MoGeV (I4mm)

MoGeV was derived from MoGeSi (I4mm; itself made from WSi2 by substitution) by replacing Si by V.

Structure relaxed by r2SCAN in our DFT code. Relaxed separately: PBEsol (our DFT code).

Computing times, on virtual CPUs of a shared Intel Xeon (Granite Rapids) server
Method | k-points | One run
r2SCAN (our DFT code) | 13×13×13 | 2.8 min on 1 CPU
r2SCAN (VASP) | 13×13×13 | not given
PBEsol (our DFT code) | 13×13×13 | 57 s on 1 CPU
r2SCAN+D3(BJ) (our DFT code) | 13×13×13 | 2.1 min on 2 CPUs
One run is the wall time to compute the 3-atom cell from scratch, at fixed geometry with those k-points, plus any analysis of its bands, orbitals and charges, which differs between methods.

The plasma energy is the unscreened one, from the bands' slopes on the Fermi surface, which was sampled on a fine grid of its own, and not on the k-mesh. It is not the plasmon's energy, which is shifted by transitions between bands. Among metals that have been measured, Drude fits to optical data mostly come within 10% of such values for simple and noble metals. They are up to about 40% lower for transition metals and their compounds, and lower still for strongly correlated ones. The mean over directions is a root mean square. The product ρλ of resistivity and mean free path follows from the Fermi surface alone, which was sampled on a fine grid of its own, and not on the k-mesh. It assumes one mean free path λ for all electrons, and gives neither ρ nor λ by itself. The smaller it is, the less resistivity a thin film's or wire's surfaces add. As a guide to real films it is rough: among metals that have been measured, fits to resistivity against thickness match it for some, and are larger for most, at times tenfold. The mean over directions is a harmonic one, and can be far from the value in any one direction: here the values in the basal plane and along c differ by a factor of up to 1.5.

Formation energy (eV/atom): r2SCAN gives −0.172, PBEsol gives −0.220
Volume per atom (Å³): r2SCAN gives 14.36, PBEsol gives 14.11
Drude plasma energy (mean over directions), in eV: r2SCAN gives 5.03, PBEsol gives 4.71
Resistivity times mean free path, ρλ (mean over directions), in 10⁻¹⁶ Ω m²: r2SCAN gives 7.8, PBEsol gives 8.9

It has no band gap in r2SCAN, and the states at the Fermi level are mainly V d and Mo d.

At 0 K, the machine-learned potential PET-MAD-S 1.6 finds no imaginary vibration in a supercell of 24 atoms.

The crystal is tetragonal (I4mm). Its primitive cell in JSON:
{"lattice_angstrom": [[0.0, -3.2217, 0.0], [-3.2217, 0.0, 0.0], [1.6109, -1.6109, -4.1502]], "species": ["V", "Ge", "Mo"], "fractional": [[0.663, 0.337, 0.674], [0.3322, 0.6678, 0.3357], [0.0049, 0.9951, 0.9903]]}